Relaxed structures: Cd4Al6O12S

One point defect at a time was put into Cd4Al6O12S: O vacancy; Cd-on-Al antisite; Al-on-Cd antisite. The perfect cell has 46 atoms. Its lattice was held, and the atoms relaxed.

A neutral O vacancy in Cd4Al6O12S (I-43m), 46-atom cell, relaxed in r2SCAN:
45
Lattice="0 -8.8425 0 -8.8425 0 0 0 0 -8.8425" pbc="T T T"
S -0.093 -8.776 -8.776
Al -4.406 -6.642 -8.834
Al -6.61 -4.441 -8.838
Al -2.194 -4.42 -8.836
O -3.174 -3.178 -8.069
O -5.621 -5.674 -8.038
O -5.181 -1.18 -7.655
O -1.268 -5.217 -7.58
O -7.597 -3.665 -7.613
Cd -7.411 -1.453 -7.425
Cd -2.057 -7.339 -7.339
Al -4.406 -8.834 -6.642
Al 0 -4.446 -6.643
Cd -2.918 -2.961 -5.891
Cd -5.89 -5.845 -5.845
O -5.621 -8.038 -5.674
O -0.748 -3.181 -5.674
O -3.182 -0.769 -5.664
O -8.047 -5.643 -5.643
O -1.268 -7.58 -5.217
O -7.559 -1.252 -5.217
Al -6.61 -8.838 -4.441
Al -2.194 -8.836 -4.42
Al 0 -6.643 -4.446
S -4.391 -4.404 -4.404
Al -8.812 -2.21 -4.435
O -7.597 -7.613 -3.665
O -1.214 -1.236 -3.664
O -3.174 -8.069 -3.178
O -0.748 -5.674 -3.181
O -8.054 -3.179 -3.179
O -5.648 -0.762 -3.189
Cd -2.918 -5.891 -2.961
Cd -5.877 -2.944 -2.944
Al -8.812 -4.435 -2.21
Al -4.402 -0.014 -2.207
Cd -7.411 -7.425 -1.453
Cd -1.408 -1.461 -1.461
O -7.559 -5.217 -1.252
O -3.619 -1.268 -1.268
O -5.181 -7.655 -1.18
O -1.214 -3.664 -1.236
O -3.182 -5.664 -0.769
O -5.648 -3.189 -0.762
Al -4.402 -2.207 -0.014

A neutral O vacancy in Cd4Al6O12S (I-43m), 46-atom cell, relaxed in PBEsol:
45
Lattice="0 -8.8327 0 -8.8327 0 0 0 0 -8.8327" pbc="T T T"
S -0.1 -8.766 -8.766
Al -4.399 -6.642 -8.818
Al -6.6 -4.436 -8.829
Al -2.194 -4.418 -8.825
O -5.606 -5.661 -8.008
O -3.18 -3.184 -8.038
O -5.199 -1.169 -7.654
O -1.26 -5.235 -7.577
O -7.592 -3.638 -7.611
Cd -7.417 -1.437 -7.428
Cd -2.041 -7.344 -7.344
Al -4.399 -8.818 -6.642
Al -8.831 -4.441 -6.636
Cd -2.928 -2.969 -5.873
Cd -5.865 -5.827 -5.827
O -5.606 -8.008 -5.661
O -0.767 -3.184 -5.662
O -3.18 -0.786 -5.663
O -8.015 -5.633 -5.633
O -1.26 -7.577 -5.235
O -7.557 -1.243 -5.232
Al -6.6 -8.829 -4.436
Al -2.194 -8.825 -4.418
Al -8.831 -6.636 -4.441
S -4.384 -4.398 -4.398
Al -8.803 -2.206 -4.43
O -7.592 -7.611 -3.638
O -1.211 -1.229 -3.641
O -3.18 -8.038 -3.184
O -0.767 -5.662 -3.184
O -8.026 -3.179 -3.179
O -5.633 -0.784 -3.191
Cd -2.928 -5.873 -2.969
Cd -5.859 -2.955 -2.955
Al -8.803 -4.43 -2.206
Al -4.397 -0.013 -2.203
Cd -7.417 -7.428 -1.437
Cd -1.393 -1.449 -1.449
O -3.591 -1.256 -1.256
O -5.199 -7.654 -1.169
O -7.557 -5.232 -1.243
O -1.211 -3.641 -1.229
O -3.18 -5.663 -0.786
O -5.633 -3.191 -0.784
Al -4.397 -2.203 -0.013

A neutral Cd-on-Al antisite in Cd4Al6O12S (I-43m), 46-atom cell, spin-polarized, relaxed in r2SCAN:
{"group": "P-4", "cell": {"a": 8.842, "c": 8.842}, "sites": [["Al", "1a", 0, 0, 0], ["Al", "1b", 0, 0, 0.5], ["Al", "1d", 0.5, 0.5, 0.5], ["Al", "4h", 0.0018, 0.7543, 0.7452], ["Al", "4h", 0.2388, 0.5039, 0.7466], ["Cd", "1c", 0.5, 0.5, 0], ["Cd", "4h", 0.1513, 0.3321, 0.0767], ["Cd", "4h", 0.1702, 0.6648, 0.4062], ["O", "4h", 0.0861, 0.8622, 0.8877], ["O", "4h", 0.0915, 0.1355, 0.6105], ["O", "4h", 0.1339, 0.6412, 0.6501], ["O", "4h", 0.1357, 0.3582, 0.8312], ["O", "4h", 0.3189, 0.6069, 0.8952], ["O", "4h", 0.3606, 0.4177, 0.6149], ["S", "2g", 0, 0.5, 0.2471]]}

A neutral Cd-on-Al antisite in Cd4Al6O12S (I-43m), 46-atom cell, spin-polarized, relaxed in PBEsol:
{"group": "P-4", "cell": {"a": 8.833, "c": 8.833}, "sites": [["Al", "1a", 0, 0, 0], ["Al", "1b", 0, 0, 0.5], ["Al", "1d", 0.5, 0.5, 0.5], ["Al", "4h", 0.002, 0.7542, 0.7456], ["Al", "4h", 0.2394, 0.5032, 0.7469], ["Cd", "1c", 0.5, 0.5, 0], ["Cd", "4h", 0.1506, 0.3339, 0.0789], ["Cd", "4h", 0.1684, 0.6636, 0.4056], ["O", "4h", 0.089, 0.8635, 0.8868], ["O", "4h", 0.0933, 0.1354, 0.6109], ["O", "4h", 0.1334, 0.64, 0.6484], ["O", "4h", 0.1351, 0.3585, 0.8343], ["O", "4h", 0.321, 0.6086, 0.8938], ["O", "4h", 0.3612, 0.4147, 0.6152], ["S", "2g", 0, 0.5, 0.2474]]}

A neutral Al-on-Cd antisite in Cd4Al6O12S (I-43m), 46-atom cell, relaxed in r2SCAN:
{"group": "R3m", "cell": {"a": 12.505, "c": 15.316}, "sites": [["Al", "3a", 0, 0, 0.3096], ["Al", "18c", 0, 0.2467, 0.251], ["Al", "18c", 0.0826, 0.4142, 0.4194], ["Cd", "3a", 0, 0, 0.8293], ["Cd", "9b", 0.1058, 0.2117, 0.5572], ["Cd", "9b", 0.1098, 0.2195, 0.0531], ["O", "9b", 0.079, 0.158, 0.269], ["O", "9b", 0.0929, 0.1859, 0.7697], ["O", "9b", 0.1844, 0.3688, 0.4621], ["O", "9b", 0.1854, 0.3708, 0.9575], ["O", "18c", 0.0038, 0.2751, 0.1389], ["O", "18c", 0.0616, 0.3873, 0.3061], ["S", "3a", 0, 0, 0.4665], ["S", "3a", 0, 0, 0.9971]]}

A neutral Al-on-Cd antisite in Cd4Al6O12S (I-43m), 46-atom cell, relaxed in PBEsol:
{"group": "R3m", "cell": {"a": 12.491, "c": 15.299}, "sites": [["Al", "3a", 0, 0, 0.3117], ["Al", "18c", 0.0826, 0.4145, 0.4191], ["Al", "18c", 0.0863, 0.4196, 0.9176], ["Cd", "3a", 0, 0, 0.8311], ["Cd", "9b", 0.1055, 0.211, 0.5562], ["Cd", "9b", 0.1089, 0.2177, 0.0529], ["O", "9b", 0.0791, 0.1582, 0.2704], ["O", "9b", 0.0922, 0.1844, 0.7711], ["O", "9b", 0.1833, 0.3667, 0.4616], ["O", "9b", 0.1847, 0.3695, 0.9584], ["O", "18c", 0.0035, 0.2735, 0.138], ["O", "18c", 0.0625, 0.3894, 0.305], ["S", "3a", 0, 0, 0.4704], ["S", "3a", 0, 0, 0.9973]]}
